Relaxed structures: TiNb2N3

One point defect at a time was put into TiNb2N3: Ti vacancy; Nb vacancy (site 3 of 3). The perfect cell has 48 atoms. Its lattice was held, and the atoms relaxed.

TiNb2N3 (P-6m2), relaxed in r2SCAN (VASP):
{"group": "P-6m2", "cell": {"a": 2.959, "c": 16.292}, "sites": [["N", "2i", "2/3", "1/3", 0.0855], ["N", "2i", "2/3", "1/3", 0.2548], ["N", "2i", "2/3", "1/3", 0.4163], ["Nb", "1a", 0, 0, 0], ["Nb", "1d", "1/3", "2/3", 0.5], ["Nb", "2h", "1/3", "2/3", 0.1719], ["Ti", "2g", 0, 0, 0.3358]]}

TiNb2N3 (P-6m2), relaxed in PBEsol (VASP):
{"group": "P-6m2", "cell": {"a": 2.943, "c": 16.107}, "sites": [["N", "2i", "2/3", "1/3", 0.0854], ["N", "2i", "2/3", "1/3", 0.2546], ["N", "2i", "2/3", "1/3", 0.4163], ["Nb", "1a", 0, 0, 0], ["Nb", "1d", "1/3", "2/3", 0.5], ["Nb", "2h", "1/3", "2/3", 0.1718], ["Ti", "2g", 0, 0, 0.3357]]}

A neutral Ti vacancy in TiNb2N3 (P-6m2), 48-atom cell, relaxed in r2SCAN (VASP):
{"group": "P3m1", "cell": {"a": 5.918, "c": 16.292}, "sites": [["N", "1b", "1/3", "2/3", 0.0855], ["N", "1b", "1/3", "2/3", 0.2556], ["N", "1b", "1/3", "2/3", 0.4174], ["N", "1b", "1/3", "2/3", 0.5859], ["N", "1b", "1/3", "2/3", 0.7428], ["N", "1b", "1/3", "2/3", 0.9133], ["N", "3d", 0.3288, 0.1644, 0.4166], ["N", "3d", 0.33, 0.165, 0.9141], ["N", "3d", 0.3336, 0.1668, 0.0854], ["N", "3d", 0.3336, 0.1668, 0.2553], ["N", "3d", 0.3474, 0.1737, 0.7463], ["N", "3d", 0.3486, 0.1743, 0.5816], ["Nb", "1a", 0, 0, 0.9993], ["Nb", "1c", "2/3", "1/3", 0.1719], ["Nb", "1c", "2/3", "1/3", 0.497], ["Nb", "1c", "2/3", "1/3", 0.8298], ["Nb", "3d", 0.0005, 0.5003, 0.9992], ["Nb", "3d", 0.1656, 0.3312, 0.5031], ["Nb", "3d", 0.1659, 0.3317, 0.8244], ["Nb", "3d", 0.1666, 0.3332, 0.1722], ["Ti", "1a", 0, 0, 0.3373], ["Ti", "3d", 0.0009, 0.5004, 0.337], ["Ti", "3d", 0.5088, 0.0176, 0.6647]]}

A neutral Ti vacancy in TiNb2N3 (P-6m2), 48-atom cell, relaxed in PBEsol (VASP):
{"group": "P3m1", "cell": {"a": 5.887, "c": 16.107}, "sites": [["N", "1b", "1/3", "2/3", 0.0853], ["N", "1b", "1/3", "2/3", 0.2554], ["N", "1b", "1/3", "2/3", 0.4177], ["N", "1b", "1/3", "2/3", 0.5859], ["N", "1b", "1/3", "2/3", 0.743], ["N", "1b", "1/3", "2/3", 0.9131], ["N", "3d", 0.3285, 0.1643, 0.4167], ["N", "3d", 0.3296, 0.1648, 0.9141], ["N", "3d", 0.3336, 0.1668, 0.2552], ["N", "3d", 0.3336, 0.1668, 0.0852], ["N", "3d", 0.346, 0.173, 0.7465], ["N", "3d", 0.3473, 0.1736, 0.5819], ["Nb", "1a", 0, 0, 0.9994], ["Nb", "1c", "2/3", "1/3", 0.1718], ["Nb", "1c", "2/3", "1/3", 0.497], ["Nb", "1c", "2/3", "1/3", 0.8301], ["Nb", "3d", 0.0004, 0.5002, 0.9992], ["Nb", "3d", 0.1657, 0.3313, 0.5031], ["Nb", "3d", 0.1658, 0.3317, 0.8246], ["Nb", "3d", 0.1666, 0.3332, 0.172], ["Ti", "1a", 0, 0, 0.3369], ["Ti", "3d", 0.0008, 0.5004, 0.3368], ["Ti", "3d", 0.5078, 0.0156, 0.6647]]}

A neutral Nb vacancy (site 3 of 3) in TiNb2N3 (P-6m2), 48-atom cell, relaxed in r2SCAN (VASP):
{"group": "P-6m2", "cell": {"a": 5.918, "c": 16.292}, "sites": [["N", "2i", "2/3", "1/3", 0.0863], ["N", "2i", "2/3", "1/3", 0.2572], ["N", "2i", "2/3", "1/3", 0.4185], ["N", "6n", 0.1656, 0.3312, 0.2563], ["N", "6n", 0.1667, 0.3335, 0.0864], ["N", "6n", 0.1728, 0.3455, 0.4156], ["Nb", "1c", "1/3", "2/3", 0], ["Nb", "2g", 0, 0, 0.1731], ["Nb", "3j", 0.3335, 0.1668, 0], ["Nb", "3k", 0.0118, 0.5059, 0.5], ["Nb", "6n", 0.5008, 0.0016, 0.1736], ["Ti", "2h", "1/3", "2/3", 0.3359], ["Ti", "6n", 0.3251, 0.1625, 0.3414]]}

A neutral Nb vacancy (site 3 of 3) in TiNb2N3 (P-6m2), 48-atom cell, relaxed in PBEsol (VASP):
{"group": "P-6m2", "cell": {"a": 5.887, "c": 16.107}, "sites": [["N", "2i", "2/3", "1/3", 0.0862], ["N", "2i", "2/3", "1/3", 0.257], ["N", "2i", "2/3", "1/3", 0.4184], ["N", "6n", 0.1654, 0.3309, 0.2559], ["N", "6n", 0.1667, 0.3335, 0.0863], ["N", "6n", 0.1719, 0.3438, 0.4156], ["Nb", "1c", "1/3", "2/3", 0], ["Nb", "2g", 0, 0, 0.173], ["Nb", "3j", 0.3335, 0.1668, 0], ["Nb", "3k", 0.0109, 0.5054, 0.5], ["Nb", "6n", 0.5007, 0.0013, 0.1734], ["Ti", "2h", "1/3", "2/3", 0.3357], ["Ti", "6n", 0.3276, 0.1638, 0.341]]}
